Relaxed structures: SrCaNCl

In SrCaNCl, a fraction x of the Ca atoms was replaced by Zn. Every composition used one cell of 12 atoms with 3 of these sites, and the atoms and the lattice relaxed.

SrCaNCl (R3m), relaxed in PBEsol (our DFT code):
{"group": "R3m", "cell": {"a": 3.726, "c": 20.296}, "sites": [["Ca", "3a", 0, 0, 0.452], ["Cl", "3a", 0, 0, 0.2175], ["N", "3a", 0, 0, 0.7263], ["Sr", "3a", 0, 0, 0.9925]]}

SrCaNCl (R3m), relaxed in optB86b-vdW+U (VASP):
{"group": "R3m", "cell": {"a": 3.744, "c": 20.389}, "sites": [["Ca", "3a", 0, 0, 0.5479], ["Cl", "3a", 0, 0, 0.7828], ["N", "3a", 0, 0, 0.2733], ["Sr", "3a", 0, 0, 0.0077]]}

SrCaNCl (started in R3m), relaxed in mBEEF (VASP):
{"group": "Cm", "cell": {"a": 6.577, "b": 3.797, "c": 7.228, "beta": 107.67}, "sites": [["Ca", "2a", 0.4518, 0, 0.3552], ["Cl", "2a", 0.2171, 0, 0.6515], ["N", "2a", 0.2258, 0.5, 0.1773], ["Sr", "2a", 0.4936, 0.5, 0.9809]]}

SrCaNCl (R3m), relaxed in vdW-DF-cx (SIESTA):
{"group": "R3m", "cell": {"a": 3.735, "c": 20.48}, "sites": [["Ca", "3a", 0, 0, 0.4519], ["Cl", "3a", 0, 0, 0.2174], ["N", "3a", 0, 0, 0.7265], ["Sr", "3a", 0, 0, 0.9925]]}

Sr3Ca2ZnN3Cl3 (Cm), relaxed in optB86b-vdW+U (VASP):
{"group": "Cm", "cell": {"a": 6.357, "b": 11.019, "c": 7.157, "beta": 107.45}, "sites": [["Ca", "4b", 0.4598, 0.334, 0.3737], ["Cl", "2a", 0.2177, 0, 0.6705], ["Cl", "4b", 0.2206, 0.3321, 0.6599], ["N", "2a", 0.2155, 0.5, 0.1857], ["N", "4b", 0.2357, 0.1597, 0.1856], ["Sr", "2a", 0.4807, 0.5, 0.978], ["Sr", "4b", 0.4984, 0.172, 0.9785], ["Zn", "2a", 0.4221, 0, 0.265]]}

Sr3Ca2ZnN3Cl3 (Cm), relaxed in r2SCAN (our DFT code):
{"group": "Cm", "cell": {"a": 6.39, "b": 11.077, "c": 7.19, "beta": 107.44}, "sites": [["Ca", "4b", 0.0405, 0.166, 0.6272], ["Cl", "2a", 0.2836, 0.5, 0.3278], ["Cl", "4b", 0.2775, 0.169, 0.3377], ["N", "2a", 0.285, 0, 0.8157], ["N", "4b", 0.2649, 0.3402, 0.8159], ["Sr", "2a", 0.0194, 0, 0.0213], ["Sr", "4b", 0.001, 0.328, 0.0205], ["Zn", "2a", 0.0793, 0.5, 0.738]]}

Sr3Ca2ZnN3Cl3 (Cm), relaxed in mBEEF (VASP):
{"group": "Cm", "cell": {"a": 6.467, "b": 11.184, "c": 7.24, "beta": 107.13}, "sites": [["Ca", "4b", 0.4595, 0.3345, 0.3738], ["Cl", "2a", 0.2163, 0, 0.6699], ["Cl", "4b", 0.2268, 0.3288, 0.6638], ["N", "2a", 0.2141, 0.5, 0.1813], ["N", "4b", 0.2336, 0.1594, 0.1821], ["Sr", "2a", 0.4811, 0.5, 0.9778], ["Sr", "4b", 0.0013, 0.329, 0.9829], ["Zn", "2a", 0.4108, 0, 0.2607]]}

Sr3Ca2ZnN3Cl3 (Cm), relaxed in vdW-DF-cx (SIESTA):
{"group": "Cm", "cell": {"a": 6.349, "b": 11.0, "c": 7.169, "beta": 107.42}, "sites": [["Ca", "4b", 0.4592, 0.3339, 0.3723], ["Cl", "2a", 0.2194, 0, 0.6702], ["Cl", "4b", 0.2192, 0.3333, 0.6594], ["N", "2a", 0.2184, 0.5, 0.1846], ["N", "4b", 0.234, 0.1614, 0.1847], ["Sr", "2a", 0.4825, 0.5, 0.9786], ["Sr", "4b", 0.4976, 0.1715, 0.9787], ["Zn", "2a", 0.4246, 0, 0.271]]}

Sr3CaZn2N3Cl3 (Cm), relaxed in r2SCAN (our DFT code):
{"group": "Cm", "cell": {"a": 6.288, "b": 10.885, "c": 7.184, "beta": 107.61}, "sites": [["Ca", "2a", 0.1356, 0, 0.3937], ["Cl", "2a", 0.3837, 0.5, 0.664], ["Cl", "4b", 0.3893, 0.1664, 0.6815], ["N", "2a", 0.4152, 0, 0.1928], ["N", "4b", 0.3917, 0.3253, 0.1934], ["Sr", "2a", 0.171, 0.5, 0.9783], ["Sr", "4b", 0.1526, 0.161, 0.9783], ["Zn", "4b", 0.0962, 0.3335, 0.2797]]}

SrZnNCl (Cm), relaxed in PBEsol (our DFT code):
{"group": "Cm", "cell": {"a": 6.149, "b": 3.54, "c": 6.75, "beta": 108.44}, "sites": [["Cl", "2a", 0.2141, 0, 0.6583], ["N", "2a", 0.2392, 0.5, 0.2108], ["Sr", "2a", 0.4919, 0.5, 0.9774], ["Zn", "2a", 0.4432, 0, 0.3184]]}
